Relaxed structures: CdGeP2

The amount of Si in CdGeP2 was varied, by putting it in place of one P atom in cells of 32 and 8 atoms. In each cell the atoms and the lattice relaxed.

CdGeP2 (I-42d), relaxed in AM05 (Quantum ESPRESSO):
{"group": "I-42d", "cell": {"a": 5.72, "c": 10.855}, "sites": [["Cd", "4a", 0, 0, 0], ["Ge", "4b", 0, 0, 0.5], ["P", "8d", 0.2196, 0.25, 0.625]]}

Si substituting for P in CdGeP2 (I-42d), 6.25% Si, spin-polarized, relaxed in r2SCAN (our DFT code):
32
Lattice="5.7511 -5.7923 -0.0349 5.7511 5.7923 -0.0349 -0.0668 5.7923 10.8482" pbc="T T T"
Ge 2.904 -2.917 -0.016
Cd 5.749 5.764 -0.016
P 7.411 -1.416 1.277
P 4.138 1.423 1.301
P 9.918 1.448 1.336
P 7.396 4.302 1.296
Cd 5.782 -2.787 2.678
Ge 2.86 -0.005 2.657
Ge 8.631 0.014 2.672
Cd 5.733 2.897 2.67
P 4.277 -1.258 4.04
P 7.164 1.246 4.024
P 4.299 4.534 4.043
Si 1.413 1.262 4.059
Ge 5.697 0.014 5.377
Cd 8.594 2.897 5.378
Cd 2.794 3.005 5.405
Ge 5.716 5.787 5.427
P 4.41 1.448 6.713
P 6.931 4.302 6.753
P 1.166 4.377 6.807
P 4.438 7.216 6.783
Ge 5.672 2.875 8.099
Cd 8.578 5.764 8.065
Ge 5.693 8.677 8.105
Cd 2.81 5.805 8.164
P 10.006 4.13 9.431
P 7.162 7.421 9.425
P 7.099 1.629 9.472
P 4.255 4.133 9.466
Cd 5.699 5.805 10.768
Ge 2.817 8.677 10.827

Si substituting for P in CdGeP2 (I-42d), 6.25% Si, spin-polarized, relaxed in PBEsol (our DFT code):
32
Lattice="5.6983 -5.7188 -0.0229 5.6983 5.7188 -0.0229 -0.043 5.7188 10.9102" pbc="T T T"
Ge 2.859 2.85 -0.011
Cd 5.695 5.687 0.002
P 7.313 -1.405 1.309
P 4.13 1.41 1.32
P 9.834 1.428 1.347
P 7.312 4.251 1.32
Cd 5.703 -2.779 2.692
Ge 2.825 0.017 2.68
Ge 8.555 0.007 2.706
Cd 5.691 2.86 2.699
P 4.236 -1.261 4.072
Si 1.408 1.311 4.086
P 7.107 1.252 4.063
P 4.279 4.458 4.077
Ge 5.658 0.007 5.419
Cd 8.522 2.86 5.427
Cd 2.812 2.94 5.457
Ge 5.69 5.736 5.469
P 4.38 1.428 6.779
P 1.203 4.314 6.839
P 6.901 4.251 6.805
P 4.385 7.129 6.829
Cd 8.518 5.687 8.124
Ge 5.649 2.833 8.168
Cd 2.8 5.726 8.216
Ge 5.656 8.569 8.159
P 4.236 4.101 9.529
P 9.934 4.106 9.506
P 7.11 7.303 9.482
P 7.06 1.584 9.553
Cd 5.672 5.726 10.843
Ge 8.521 8.552 10.867

Si substituting for P in CdGeP2 (I-42d), 25% Si, relaxed in r2SCAN (our DFT code):
8
Lattice="0 5.9325 0 -5.6484 0 0.1637 -2.9794 2.9663 5.5332" pbc="T T T"
Ge -2.806 2.953 0.113
P -4.128 4.412 1.414
P -1.598 1.446 1.475
Ge -2.92 5.919 2.776
Cd -5.671 3.057 2.942
Si -4.353 7.176 4.211
P -7.177 4.61 4.293
Cd -3.034 3.057 5.481

Si substituting for P in CdGeP2 (I-42d), 25% Si, relaxed in PBEsol (our DFT code):
8
Lattice="0 5.8822 0 -5.598 0 0.1731 -2.9618 2.9411 5.5413" pbc="T T T"
Ge -2.781 2.925 0.118
P -4.118 4.375 1.414
P -1.561 1.434 1.486
Ge -2.898 5.866 2.783
Cd -5.619 3.04 2.949
Si -4.321 7.127 4.221
P -7.12 4.544 4.307
Cd -3.022 3.04 5.492

Si substituting for P in CdGeP2 (I-42d), 25% Si, relaxed in AM05 (Quantum ESPRESSO):
8
Lattice="0 5.8857 0 -5.6085 0 0.1691 -2.9634 2.9429 5.5436" pbc="T T T"
Ge -2.787 2.928 0.116
P -4.119 4.379 1.416
P -1.569 1.436 1.483
Ge -2.901 5.871 2.783
Cd -5.629 3.038 2.948
Si -4.326 7.129 4.221
P -7.13 4.553 4.306
Cd -3.022 3.038 5.494
